Relaxed structures: InGaO2

Films of InGaO2 with (11-20) faces were cut to different thicknesses. Each has the bulk's composition, and bare surfaces. Indices refer to the conventional cell of the ordered crystal (R-3m). The in-plane lattice was held at the bulk's, and all atoms relaxed.

InGaO2 (R-3m), relaxed in r2SCAN:
{"group": "R-3m", "cell": {"a": 2.988, "c": 19.592}, "sites": [["Ga", "3b", 0, 0, 0.5], ["In", "3a", 0, 0, 0], ["O", "6c", 0, 0, 0.1151]]}

The (11-20) surface of InGaO2 (R-3m), 4.5 Å film, relaxed in r2SCAN:
12
Lattice="6.7536 0.0037 0 -1.3246 5.0027 0 0 0 15.9924" pbc="T T F"
O 3.928 1.716 6.431
O 1.501 3.291 6.431
In -0.662 2.501 6.525
Ga 3.377 0.002 6.64
In 0 0 7.996
O 2.128 0.675 7.996
Ga 2.715 2.503 7.996
O 3.301 4.331 7.996
Ga 3.377 0.002 9.353
In -0.662 2.501 9.467
O 3.928 1.716 9.561
O 1.501 3.291 9.561

The (11-20) surface of InGaO2 (R-3m), 4.5 Å film, relaxed in PBEsol:
12
Lattice="6.7512 0.0013 0 -1.3259 5.0077 0 0 0 15.9924" pbc="T T F"
O 3.921 1.72 6.42
O 1.504 3.289 6.42
In -0.663 2.504 6.533
Ga 3.376 0.001 6.635
In 0 0 7.996
O 2.119 0.673 7.996
Ga 2.713 2.504 7.996
O 3.306 4.336 7.996
Ga 3.376 0.001 9.357
In -0.663 2.504 9.459
O 3.921 1.72 9.573
O 1.504 3.289 9.573

The (11-20) surface of InGaO2 (R-3m), 6.0 Å film, relaxed in r2SCAN:
16
Lattice="6.7536 0.0037 0 -1.3246 5.0027 0 0 0 17.4885" pbc="T T F"
O 3.932 1.709 6.411
O 1.497 3.297 6.411
In -0.662 2.501 6.691
Ga 3.377 0.002 6.805
In 0 0 7.664
Ga 2.715 2.503 7.754
O 2.123 0.668 8.071
O 3.306 4.338 8.071
O 3.968 1.837 9.418
O 1.461 3.17 9.418
Ga 3.377 0.002 9.735
In -0.662 2.501 9.824
Ga 2.715 2.503 10.684
In 0 0 10.798
O 2.159 0.796 11.078
O 3.27 4.21 11.078

The (11-20) surface of InGaO2 (R-3m), 6.0 Å film, relaxed in PBEsol:
16
Lattice="6.7512 0.0013 0 -1.3259 5.0077 0 0 0 17.4885" pbc="T T F"
O 3.927 1.712 6.396
O 1.498 3.297 6.396
In -0.663 2.504 6.707
Ga 3.376 0.001 6.803
In 0 0 7.659
Ga 2.713 2.504 7.751
O 2.118 0.665 8.079
O 3.307 4.344 8.079
O 3.97 1.84 9.409
O 1.455 3.169 9.409
Ga 3.376 0.001 9.737
In -0.663 2.504 9.83
Ga 2.713 2.504 10.685
In 0 0 10.781
O 2.161 0.794 11.092
O 3.264 4.215 11.092

The (11-20) surface of InGaO2 (R-3m), 7.5 Å film, relaxed in r2SCAN:
20
Lattice="6.7536 0.0037 0 -1.3246 5.0027 0 0 0 18.9847" pbc="T T F"
O 3.932 1.726 6.417
O 1.497 3.281 6.417
In -0.662 2.501 6.528
Ga 3.377 0.002 6.689
In 0 0 7.9
Ga 2.715 2.503 7.907
O 2.154 0.635 8.022
O 3.275 4.372 8.022
Ga 3.377 0.002 9.492
O 3.902 1.9 9.492
In -0.662 2.501 9.492
O 1.527 3.107 9.492
O 2.154 0.635 10.963
O 3.275 4.372 10.963
In 0 0 11.084
Ga 2.715 2.503 11.078
Ga 3.377 0.002 12.296
In -0.662 2.501 12.457
O 3.932 1.726 12.568
O 1.497 3.281 12.568

The (11-20) surface of InGaO2 (R-3m), 7.5 Å film, relaxed in PBEsol:
20
Lattice="6.7512 0.0013 0 -1.3259 5.0077 0 0 0 18.9847" pbc="T T F"
O 3.929 1.73 6.399
O 1.497 3.279 6.399
In -0.663 2.504 6.546
Ga 3.376 0.001 6.677
In 0 0 7.917
Ga 2.713 2.504 7.899
O 2.15 0.634 8.017
O 3.276 4.375 8.017
Ga 3.376 0.001 9.492
O 3.9 1.902 9.492
In -0.663 2.504 9.492
O 1.525 3.107 9.492
O 2.15 0.634 10.968
O 3.276 4.375 10.968
In 0 0 11.068
Ga 2.713 2.504 11.086
Ga 3.376 0.001 12.307
In -0.663 2.504 12.438
O 3.929 1.73 12.586
O 1.497 3.279 12.586

The (11-20) surface of InGaO2 (R-3m), 9.0 Å film, relaxed in r2SCAN:
24
Lattice="6.7536 0.0037 0 -1.3246 5.0027 0 0 0 20.4809" pbc="T T F"
O 3.941 1.728 6.423
O 1.488 3.279 6.423
Ga 3.377 0.002 6.734
In -0.662 2.501 6.665
In 0 0 7.765
Ga 2.715 2.503 7.852
O 2.155 0.637 8.049
O 3.274 4.369 8.049
O 3.92 1.91 9.454
O 1.509 3.097 9.454
Ga 3.377 0.002 9.578
In -0.662 2.501 9.636
In 0 0 10.844
Ga 2.715 2.503 10.903
O 2.172 0.595 11.027
O 3.257 4.411 11.027
O 3.937 1.868 12.432
O 1.492 3.139 12.432
Ga 3.377 0.002 12.629
In -0.662 2.501 12.716
Ga 2.715 2.503 13.747
In 0 0 13.816
O 2.15 0.777 14.058
O 3.279 4.229 14.058

The (11-20) surface of InGaO2 (R-3m), 9.0 Å film, relaxed in PBEsol:
24
Lattice="6.7512 0.0013 0 -1.3259 5.0077 0 0 0 20.4809" pbc="T T F"
O 3.932 1.731 6.404
O 1.494 3.278 6.404
Ga 3.376 0.001 6.726
In -0.663 2.504 6.654
In 0 0 7.769
Ga 2.713 2.504 7.841
O 2.147 0.634 8.049
O 3.278 4.375 8.049
O 3.918 1.912 9.446
O 1.508 3.097 9.446
Ga 3.376 0.001 9.579
In -0.663 2.504 9.653
In 0 0 10.828
Ga 2.713 2.504 10.902
O 2.17 0.593 11.035
O 3.255 4.416 11.035
O 3.941 1.871 12.432
O 1.484 3.138 12.432
Ga 3.376 0.001 12.639
In -0.663 2.504 12.712
In 0 0 13.827
Ga 2.713 2.504 13.755
O 2.157 0.774 14.077
O 3.269 4.235 14.077
